Monoclinic MoReS2Te2 from first principles

The starting structure is that of MoS2 (P6_3/mmc), with 1/2 of the Mo replaced by Re and 1/2 of the S replaced by Te in one ordered arrangement.

VASP relaxed the cell in PBE+D3(BJ), with PBE PAW potentials (S, Mo_sv, Te, Re), a 450 eV cutoff, Gaussian smearing of 0.1 eV.

Computing times, on virtual CPUs of a shared server
Method | k-points | One run
PBE+D3(BJ) (VASP) | 6×11×3 | 5.5 min on 2 CPUs
r2SCAN+rVV10 (VASP) | 6×11×3 | 5.3 min on 6 CPUs
One run is the wall time to compute the 12-atom cell from scratch, at fixed geometry with those k-points, plus any analysis of its bands, orbitals and charges, which differs between methods.

The density of states is a broadened average over interpolated bands, and can be 20% or more from the value at the Fermi level itself. The formation energy's elemental references include the S8 molecule. A review of the runs doubts the density of states, as the average over energy may be far from the value at the Fermi level itself, and can even change the other way.

Monoclinic, Pm (No. 6), with a = 5.790 Å, b = 3.242 Å, c = 13.298 Å, β = 93.9°
S 1a (0.164, 0, 0.6318), 1b (0.329, 1/2, 0.3732), 1a (0.200, 0, 0.8639), 1a (0.815, 0, 0.1561)
Mo 1b (0.336, 1/2, 0.7488), 1a (0.864, 0, 0.7492)
Te 1b (0.291, 1/2, 0.0917), 1b (0.656, 1/2, 0.6087), 1a (0.849, 0, 0.3827), 1b (0.701, 1/2, 0.8918)
Re 1a (0.194, 0, 0.2521), 1b (0.600, 1/2, 0.2502)

Method | Formation energy (eV/atom) | Volume per atom (Å³) | Density of states within 0.4 eV of E_F (states/eV per atom)
PBE+D3(BJ) | −0.395 | 20.75 | 0.22

It has no band gap in PBE+D3(BJ), and the states at the Fermi level are mainly Re d.